Relaxed structures: LaSnO

In LaSnO, one O atom in 8 was replaced by C or N. All runs used one cell of 24 atoms, in which the atoms and the lattice relaxed.

C substituting for O in LaSnO (P4/nmm), 1 in 8, relaxed in r2SCAN:
{"group": "I-4m2", "cell": {"a": 8.272, "c": 16.977}, "sites": [["C", "2a", 0, 0, 0], ["La", "8i", 0, 0.2477, 0.4295], ["La", "8i", 0, 0.2517, 0.9328], ["O", "2b", 0, 0, 0.5], ["O", "4f", 0, 0.5, 0.0089], ["O", "8g", 0.2433, 0.2433, 0.5], ["Sn", "8i", 0, 0.2476, 0.2159], ["Sn", "8i", 0, 0.2485, 0.7178]]}

C substituting for O in LaSnO (P4/nmm), 1 in 8, relaxed in PBEsol:
{"group": "I-4m2", "cell": {"a": 8.158, "c": 16.743}, "sites": [["C", "2a", 0, 0, 0], ["La", "8i", 0, 0.2474, 0.4282], ["La", "8i", 0, 0.253, 0.9317], ["O", "2b", 0, 0, 0.5], ["O", "4f", 0, 0.5, 0.009], ["O", "8g", 0.2439, 0.2439, 0.5], ["Sn", "8i", 0, 0.2469, 0.2129], ["Sn", "8i", 0, 0.248, 0.7156]]}

C substituting for O in LaSnO (P4/nmm), 1 in 8, relaxed in HSE06:
{"group": "I-4m2", "cell": {"a": 8.26, "c": 16.989}, "sites": [["C", "2a", 0, 0, 0], ["La", "8i", 0, 0.2476, 0.4302], ["La", "8i", 0, 0.2512, 0.9338], ["O", "2b", 0, 0, 0.5], ["O", "4f", 0, 0.5, 0.0094], ["O", "8g", 0.2429, 0.2429, 0.5], ["Sn", "8i", 0, 0.2472, 0.2163], ["Sn", "8i", 0, 0.2485, 0.7182]]}

C substituting for O in LaSnO (P4/nmm), 1 in 8, relaxed in HSE12s:
{"group": "I-4m2", "cell": {"a": 8.256, "c": 17.0}, "sites": [["C", "2a", 0, 0, 0], ["La", "8i", 0, 0.2475, 0.4304], ["La", "8i", 0, 0.2517, 0.934], ["O", "2b", 0, 0, 0.5], ["O", "4f", 0, 0.5, 0.0095], ["O", "8g", 0.2428, 0.2428, 0.5], ["Sn", "8i", 0, 0.2471, 0.2164], ["Sn", "8i", 0, 0.2487, 0.7183]]}

N substituting for O in LaSnO (P4/nmm), 1 in 8, relaxed in r2SCAN:
{"group": "I-4m2", "cell": {"a": 8.206, "c": 16.997}, "sites": [["La", "8i", 0, 0.2464, 0.9314], ["La", "8i", 0, 0.2495, 0.4293], ["N", "2a", 0, 0, 0], ["O", "2b", 0, 0, 0.5], ["O", "4f", 0, 0.5, 0.004], ["O", "8g", 0.2464, 0.2464, 0.5], ["Sn", "8i", 0, 0.2485, 0.7156], ["Sn", "8i", 0, 0.2504, 0.2147]]}

N substituting for O in LaSnO (P4/nmm), 1 in 8, relaxed in PBEsol:
{"group": "I-4m2", "cell": {"a": 8.103, "c": 16.788}, "sites": [["La", "8i", 0, 0.2469, 0.9306], ["La", "8i", 0, 0.2493, 0.4285], ["N", "2a", 0, 0, 0], ["O", "2b", 0, 0, 0.5], ["O", "4f", 0, 0.5, 0.004], ["O", "8g", 0.2465, 0.2465, 0.5], ["Sn", "8i", 0, 0.2484, 0.714], ["Sn", "8i", 0, 0.2502, 0.2129]]}

N substituting for O in LaSnO (P4/nmm), 1 in 8, relaxed in HSE06:
{"group": "I-4m2", "cell": {"a": 8.176, "c": 17.012}, "sites": [["La", "8i", 0, 0.2462, 0.9319], ["La", "8i", 0, 0.2495, 0.4298], ["N", "2a", 0, 0, 0], ["O", "2b", 0, 0, 0.5], ["O", "4f", 0, 0.5, 0.004], ["O", "8g", 0.2463, 0.2463, 0.5], ["Sn", "8i", 0, 0.2486, 0.7153], ["Sn", "8i", 0, 0.2503, 0.2145]]}

N substituting for O in LaSnO (P4/nmm), 1 in 8, relaxed in HSE12s:
{"group": "I-4m2", "cell": {"a": 8.174, "c": 17.019}, "sites": [["La", "8i", 0, 0.2464, 0.9322], ["La", "8i", 0, 0.2494, 0.43], ["N", "2a", 0, 0, 0], ["O", "2b", 0, 0, 0.5], ["O", "4f", 0, 0.5, 0.0041], ["O", "8g", 0.2462, 0.2462, 0.5], ["Sn", "8i", 0, 0.2486, 0.7155], ["Sn", "8i", 0, 0.2503, 0.2147]]}
